Relaxed structures: CrGe2F6

Sheets with different numbers of (001) layers were taken from layered CrGe2F6, stacked as in the bulk. Indices refer to the conventional cell of the ordered crystal (P-1). Each sheet stands free in vacuum, and its atoms and in-plane lattice relaxed.

CrGe2F6 (P-1), spin-polarized, relaxed in BEEF-vdW (VASP):
{"group": "P-1", "cell": {"a": 5.16, "b": 5.168, "c": 6.832, "alpha": 87.62, "beta": 85.69, "gamma": 69.66}, "sites": [["Cr", "1a", 0, 0, 0], ["F", "2i", 0.2302, 0.2313, 0.0575], ["F", "2i", 0.2603, 0.6717, 0.252], ["F", "2i", 0.2794, 0.8021, 0.7813], ["Ge", "2i", 0.3315, 0.2998, 0.3145]]}

A sheet of CrGe2F6 (P-1), 1 layer, spin-polarized, relaxed in r2SCAN+rVV10 (our DFT code):
9
Lattice="4.7051 -0.0909 0 -1.585 4.577 0 0 0 17.1842" pbc="T T F"
Ge 2.626 1.583 6.382
F 0.894 1.496 6.934
F 2.76 3.37 6.978
F 3.129 1.016 8.109
Cr 0 0 8.592
F -0.009 3.47 9.075
F 0.36 1.116 10.206
F 2.226 2.99 10.25
Ge 0.494 2.903 10.803

A sheet of CrGe2F6 (P-1), 1 layer, spin-polarized, relaxed in rVV10 (our DFT code):
9
Lattice="4.6916 -0.0245 0 -1.5132 4.7176 0 0 0 17.1842" pbc="T T F"
Ge 2.691 1.721 6.398
F 0.881 1.448 6.788
F 2.626 3.577 7.014
F 3.123 1.153 8.206
Cr 0 0 8.592
F 0.056 3.54 8.978
F 0.552 1.117 10.17
F 2.298 3.245 10.396
Ge 0.487 2.972 10.786

A sheet of CrGe2F6 (P-1), 1 layer, spin-polarized, relaxed in BEEF-vdW (VASP):
9
Lattice="5.0478 -0.1165 0 -1.7199 4.8575 0 0 0 17.1842" pbc="T T F"
Ge 2.892 1.689 6.371
F 1.121 1.338 6.815
F 2.796 3.513 7.058
F 3.471 1.051 8.115
Cr 0 0 8.592
F -0.143 3.69 9.069
F 0.532 1.228 10.126
F 2.206 3.403 10.369
Ge 0.436 3.052 10.813

A sheet of CrGe2F6 (P-1), 1 layer, spin-polarized, relaxed in LDA+U (SIESTA):
9
Lattice="4.2415 0.0175 0 -1.3262 4.4288 0 0 0 17.1842" pbc="T T F"
Ge 2.4 1.63 6.36
F 0.547 1.567 6.814
F 2.487 3.477 6.897
F 2.646 1.143 8.201
Cr 0 0 8.592
F 0.27 3.303 8.984
F 0.428 0.969 10.287
F 2.369 2.88 10.37
Ge 0.516 2.816 10.824

A sheet of CrGe2F6 (P-1), 2 layers, spin-polarized, relaxed in r2SCAN+rVV10 (our DFT code):
18
Lattice="4.7853 -0.0671 0 -1.5884 4.6319 0 0 0 23.3501" pbc="T T F"
Ge 2.757 1.795 6.337
F 1.023 1.557 6.831
F 2.72 3.58 6.954
F 3.277 1.257 8.071
Cr 0.061 0.176 8.488
F 0.05 3.667 8.89
F 0.612 1.342 10.009
F 2.304 3.345 10.15
Ge 0.555 3.13 10.629
Ge 2.969 1.325 12.721
F 1.219 1.11 13.201
F 2.911 3.114 13.341
F 3.474 0.788 14.46
Cr -1.322 4.346 14.862
F 0.246 3.198 15.279
F 0.803 0.875 16.397
F 2.501 2.898 16.519
Ge 0.766 2.66 17.013

A sheet of CrGe2F6 (P-1), 2 layers, spin-polarized, relaxed in rVV10 (our DFT code):
18
Lattice="4.7285 -0.0185 0 -1.5215 4.7075 0 0 0 23.3501" pbc="T T F"
Ge 2.731 1.935 6.257
F 0.924 1.646 6.646
F 2.651 3.791 6.867
F 3.177 1.382 8.065
Cr 0.021 0.223 8.433
F 0.085 3.769 8.797
F 0.59 1.349 9.989
F 2.343 3.437 10.227
Ge 0.515 3.207 10.613
Ge 3.013 1.373 12.737
F 1.186 1.143 13.123
F 2.939 3.231 13.361
F 3.444 0.812 14.553
Cr -1.221 4.376 14.917
F 0.352 3.199 15.285
F 0.878 0.789 16.483
F 2.605 2.934 16.704
Ge 0.797 2.645 17.093

A sheet of CrGe2F6 (P-1), 2 layers, spin-polarized, relaxed in BEEF-vdW (VASP):
18
Lattice="5.057 -0.0982 0 -1.7055 4.8608 0 0 0 23.3501" pbc="T T F"
Ge 2.93 1.926 5.892
F 1.161 1.557 6.327
F 2.818 3.751 6.575
F 3.512 1.296 7.639
Cr 0.034 0.22 8.093
F -0.086 3.912 8.538
F 0.594 1.451 9.612
F 2.264 3.627 9.87
Ge 0.484 3.282 10.29
Ge 3.214 1.364 13.06
F 1.433 1.019 13.48
F 3.104 3.195 13.738
F 3.783 0.733 14.813
Cr -1.394 4.524 15.257
F 0.185 3.35 15.711
F 0.88 0.895 16.775
F 2.536 3.089 17.024
Ge 0.767 2.72 17.458

A sheet of CrGe2F6 (P-1), 2 layers, spin-polarized, relaxed in LDA+U (SIESTA):
18
Lattice="4.3002 0.0212 0 -1.3445 4.4479 0 0 0 23.3501" pbc="T T F"
Ge 2.433 1.912 6.247
F 0.59 1.805 6.692
F 2.489 3.761 6.78
F 2.713 1.438 8.084
Cr 0.007 0.282 8.452
F 0.258 3.604 8.827
F 0.485 1.272 10.117
F 2.377 3.204 10.233
Ge 0.517 3.131 10.673
Ge 2.73 1.238 12.677
F 0.871 1.165 13.118
F 2.763 3.097 13.233
F 2.989 0.765 14.523
Cr -1.059 4.065 14.899
F 0.534 2.931 15.266
F 0.759 0.608 16.57
F 2.658 2.564 16.659
Ge 0.815 2.457 17.103
